Na2PF (P3)

The starting structure is that of NaO (P-62m), with O replaced by equal parts of P and F in one ordered arrangement.

The geometry is from PBEsol (VASP, 520 eV cutoff) under symmetry constraints.

Computing times, on virtual CPUs of a shared server
Method | k-points | One run
PBEsol (VASP) | 6×6×6 | 2.8 min on 2 CPUs
One run is the wall time to compute the 12-atom cell from scratch, at fixed geometry with those k-points, plus any analysis of its bands, orbitals and charges, which differs between methods.

The density of states is a broadened average over interpolated bands, and can be 20% or more from the value at the Fermi level itself. The formation energy's elemental references include orthorhombic P. The k-mesh alone can make changes of about 3% in the density of states, so its trend here is hardly resolved.

The crystal is trigonal, P3 (No. 143), with a = 6.547 Å, c = 6.022 Å. Its sites are F 1a (0, 0, 0.279), 1a (0, 0, 0.792), 1c (2/3, 1/3, 0.155); Na 3d (0.2008, 0.3040, 0.535), 3d (0.3040, 0.0839, 0.040); P 1c (2/3, 1/3, 0.470), 1b (1/3, 2/3, 0.868), 1b (1/3, 2/3, 0.213).

Property | PBEsol
Formation energy (eV/atom) | −1.205
Volume per atom (Å³) | 18.63
Density of states within 0.4 eV of E_F (states/eV per atom) | 0.39

It has no band gap in PBEsol, and the states at the Fermi level are mainly P p. The machine-learned potential SevenNet-l3i5 has no result, as it relaxes the crystal to another structure.